Relaxed structures: ZrNiSi2

Biaxial strain was applied to ZrNiSi2 in the (001) plane. Positive strain is tensile. Indices refer to the conventional cell of the ordered crystal (Pmn21). The atoms and the rest of the lattice relaxed, so that the only stress is the imposed one.

ZrNiSi2 (Pmn21), relaxed in LDA (CP2K):
{"group": "Pmn2_1", "cell": {"a": 3.797, "b": 5.603, "c": 5.143}, "sites": [["Ni", "2a", 0, 0.3994, 0.6403], ["Si", "2a", 0, 0.3643, 0.1364], ["Si", "2a", 0, 0.7531, 0.3574], ["Zr", "2a", 0, 0.9056, 0.8659]]}

ZrNiSi2 (Pmn21), -1.6% biaxial strain in the (001) plane, relaxed in PBE (Quantum ESPRESSO):
{"group": "Pmn2_1", "cell": {"a": 3.815, "b": 5.624, "c": 5.309}, "sites": [["Ni", "2a", 0, 0.398, 0.6444], ["Si", "2a", 0, 0.3635, 0.1322], ["Si", "2a", 0, 0.7534, 0.3576], ["Zr", "2a", 0, 0.9037, 0.8658]]}

ZrNiSi2 (Pmn21), -1.6% biaxial strain in the (001) plane, relaxed in LDA (CP2K):
{"group": "Pmn2_1", "cell": {"a": 3.736, "b": 5.514, "c": 5.23}, "sites": [["Ni", "2a", 0, 0.3966, 0.6453], ["Si", "2a", 0, 0.3655, 0.1308], ["Si", "2a", 0, 0.7541, 0.3575], ["Zr", "2a", 0, 0.9018, 0.8665]]}

ZrNiSi2 (Pmn21), -0.8% biaxial strain in the (001) plane, relaxed in PBE (Quantum ESPRESSO):
{"group": "Pmn2_1", "cell": {"a": 3.846, "b": 5.67, "c": 5.264}, "sites": [["Ni", "2a", 0, 0.3993, 0.6418], ["Si", "2a", 0, 0.363, 0.135], ["Si", "2a", 0, 0.7531, 0.3576], ["Zr", "2a", 0, 0.9056, 0.8656]]}

ZrNiSi2 (Pmn21), -0.8% biaxial strain in the (001) plane, relaxed in LDA (CP2K):
{"group": "Pmn2_1", "cell": {"a": 3.767, "b": 5.559, "c": 5.182}, "sites": [["Ni", "2a", 0, 0.3981, 0.6422], ["Si", "2a", 0, 0.3649, 0.1341], ["Si", "2a", 0, 0.7537, 0.3575], ["Zr", "2a", 0, 0.9038, 0.8662]]}

ZrNiSi2 (Pmn21), +0.8% biaxial strain in the (001) plane, relaxed in PBE (Quantum ESPRESSO):
{"group": "Pmn2_1", "cell": {"a": 3.908, "b": 5.761, "c": 5.194}, "sites": [["Ni", "2a", 0, 0.4015, 0.6393], ["Si", "2a", 0, 0.3618, 0.1383], ["Si", "2a", 0, 0.7519, 0.3574], ["Zr", "2a", 0, 0.9088, 0.865]]}

ZrNiSi2 (Pmn21), +0.8% biaxial strain in the (001) plane, relaxed in LDA (CP2K):
{"group": "Pmn2_1", "cell": {"a": 3.828, "b": 5.649, "c": 5.11}, "sites": [["Ni", "2a", 0, 0.4005, 0.639], ["Si", "2a", 0, 0.3636, 0.1383], ["Si", "2a", 0, 0.7523, 0.3572], ["Zr", "2a", 0, 0.9074, 0.8655]]}

ZrNiSi2 (Pmn21), +1.6% biaxial strain in the (001) plane, relaxed in PBE (Quantum ESPRESSO):
{"group": "Pmn2_1", "cell": {"a": 3.939, "b": 5.807, "c": 5.163}, "sites": [["Ni", "2a", 0, 0.4025, 0.6386], ["Si", "2a", 0, 0.361, 0.1395], ["Si", "2a", 0, 0.751, 0.3572], ["Zr", "2a", 0, 0.9105, 0.8647]]}

ZrNiSi2 (Pmn21), +1.6% biaxial strain in the (001) plane, relaxed in LDA (CP2K):
{"group": "Pmn2_1", "cell": {"a": 3.858, "b": 5.693, "c": 5.079}, "sites": [["Ni", "2a", 0, 0.4016, 0.6382], ["Si", "2a", 0, 0.3628, 0.1397], ["Si", "2a", 0, 0.7514, 0.357], ["Zr", "2a", 0, 0.9091, 0.8652]]}

ZrNiSi2 (Pmn21), +1.6% biaxial strain in the (001) plane, other dimensions held, relaxed in PBE (Quantum ESPRESSO):
{"group": "Pmn2_1", "cell": {"a": 3.939, "b": 5.807, "c": 5.226}, "sites": [["Ni", "2a", 0, 0.4027, 0.6412], ["Si", "2a", 0, 0.362, 0.1384], ["Si", "2a", 0, 0.7519, 0.3565], ["Zr", "2a", 0, 0.9087, 0.8639]]}

ZrNiSi2 (Pmn21), +1.6% biaxial strain in the (001) plane, other dimensions held, relaxed in LDA (CP2K):
{"group": "Pmn2_1", "cell": {"a": 3.858, "b": 5.693, "c": 5.143}, "sites": [["Ni", "2a", 0, 0.4017, 0.6409], ["Si", "2a", 0, 0.364, 0.1384], ["Si", "2a", 0, 0.7526, 0.3563], ["Zr", "2a", 0, 0.9072, 0.8644]]}
